Relaxed structures: Pb3Se2Te

One point defect at a time was put into Pb3Se2Te: Pb vacancy (site 4 of 4); Se vacancy (site 3 of 3); Te vacancy. The perfect cell has 24 atoms. Its lattice was held, and the atoms relaxed.

A neutral Pb vacancy (site 4 of 4) in Pb3Se2Te (P2/m), 24-atom cell, relaxed in r2SCAN (VASP):
{"group": "C2/m", "cell": {"a": 15.435, "b": 8.916, "c": 13.367, "beta": 125.24}, "sites": [["Pb", "2a", 0, 0, 0], ["Pb", "4e", 0.25, 0.25, 0], ["Pb", "4i", 0.0084, 0.5, 0.3408], ["Pb", "4i", 0.0086, 0, 0.6757], ["Pb", "8j", 0.2458, 0.2524, 0.3392], ["Se", "4h", 0, 0.2629, 0.5], ["Se", "4i", 0.2492, 0, 0.4994], ["Se", "8j", 0.0004, 0.2332, 0.824], ["Te", "4i", 0.2387, 0.5, 0.1627], ["Te", "4i", 0.2473, 0.5, 0.827]]}

A neutral Pb vacancy (site 4 of 4) in Pb3Se2Te (P2/m), 24-atom cell, relaxed in PBEsol (Quantum ESPRESSO):
{"group": "C2/m", "cell": {"a": 15.221, "b": 8.791, "c": 13.181, "beta": 125.25}, "sites": [["Pb", "2a", 0, 0, 0], ["Pb", "4e", 0.25, 0.25, 0], ["Pb", "4i", 0.0089, 0.5, 0.3381], ["Pb", "4i", 0.0094, 0, 0.6744], ["Pb", "8j", 0.2471, 0.2522, 0.3403], ["Se", "4h", 0, 0.261, 0.5], ["Se", "4i", 0.247, 0, 0.4974], ["Se", "8j", 0.0005, 0.2352, 0.8253], ["Te", "4i", 0.2361, 0.5, 0.1609], ["Te", "4i", 0.2465, 0.5, 0.8261]]}

A neutral Se vacancy (site 3 of 3) in Pb3Se2Te (P2/m), 24-atom cell, relaxed in r2SCAN (VASP):
{"group": "C2/m", "cell": {"a": 15.435, "b": 8.916, "c": 13.367, "beta": 125.24}, "sites": [["Pb", "4g", 0, 0.2552, 0], ["Pb", "4i", 0.2382, 0, 0.6593], ["Pb", "4i", 0.244, 0.5, 0.6605], ["Pb", "4i", 0.2482, 0.5, 0.0008], ["Pb", "8j", 0.0006, 0.2414, 0.3494], ["Se", "2d", 0, 0.5, 0.5], ["Se", "4f", 0.25, 0.25, 0.5], ["Se", "8j", 0.2488, 0.2465, 0.8316], ["Te", "4i", 0.0023, 0, 0.1731], ["Te", "4i", 0.0078, 0.5, 0.1831]]}

A neutral Se vacancy (site 3 of 3) in Pb3Se2Te (P2/m), 24-atom cell, relaxed in PBEsol (Quantum ESPRESSO):
{"group": "C2/m", "cell": {"a": 15.221, "b": 8.791, "c": 13.181, "beta": 125.25}, "sites": [["Pb", "4g", 0, 0.2565, 0], ["Pb", "4i", 0.2373, 0, 0.6582], ["Pb", "4i", 0.2438, 0.5, 0.6611], ["Pb", "4i", 0.2479, 0.5, 0.9995], ["Pb", "8j", 0.0006, 0.24, 0.3503], ["Se", "2d", 0, 0.5, 0.5], ["Se", "4f", 0.25, 0.25, 0.5], ["Se", "8j", 0.2489, 0.2473, 0.8319], ["Te", "4i", 0.0021, 0, 0.1719], ["Te", "4i", 0.0087, 0.5, 0.1861]]}

A neutral Te vacancy in Pb3Se2Te (P2/m), 24-atom cell, relaxed in r2SCAN (VASP):
23
Lattice="-7.7175 4.4578 0.0019 7.7175 4.4578 -0.0019 0.0026 -4.4578 -10.918" pbc="T T T"
Pb -0.141 0 -10.835
Pb 7.576 0 -10.837
Te 1.315 2.229 -9.172
Se -2.502 0.006 -9.074
Se 5.216 -0.006 -9.076
Te 1.28 -2.229 -9.026
Pb -1.356 2.229 -7.35
Pb 6.279 2.229 -7.33
Pb 2.588 0.052 -7.071
Pb 2.588 4.406 -7.071
Se -3.838 2.229 -5.454
Se 0.093 0.036 -5.439
Se 3.807 2.229 -5.38
Se 0.093 4.421 -5.439
Pb -6.461 2.229 -3.771
Pb 1.341 2.229 -3.841
Pb -2.624 0.319 -3.463
Pb -2.624 4.139 -3.463
Te -1.297 6.687 -1.91
Se -5.045 4.413 -1.822
Se 2.672 4.502 -1.824
Pb -3.696 2.229 -0.366
Pb 3.77 2.229 -0.104

A neutral Te vacancy in Pb3Se2Te (P2/m), 24-atom cell, relaxed in PBEsol (Quantum ESPRESSO):
23
Lattice="-7.6106 4.3955 0.001 7.6106 4.3955 -0.001 0.0014 -4.3955 -10.7643" pbc="T T T"
Pb 3.797 -2.198 -10.758
Te 1.277 2.198 -9.088
Se -2.532 -0.025 -8.972
Se 5.079 0.025 -8.973
Te 1.262 -2.198 -8.861
Pb -1.293 2.198 -7.175
Pb 2.593 0.073 -7.075
Pb 6.249 2.198 -7.089
Pb 2.593 4.322 -7.075
Se -0.003 0.028 -5.368
Se -3.79 2.198 -5.411
Se -0.003 4.367 -5.368
Se 3.794 2.198 -5.207
Pb -2.554 0.126 -3.586
Pb -6.264 2.198 -3.64
Pb 1.249 2.198 -3.563
Pb -2.554 4.27 -3.586
Te -1.261 6.593 -1.861
Se -5.071 4.393 -1.789
Se 2.539 4.398 -1.79
Pb -0.078 0.14 -0.099
Pb -3.668 2.198 -0.104
Pb -0.078 4.256 -0.099
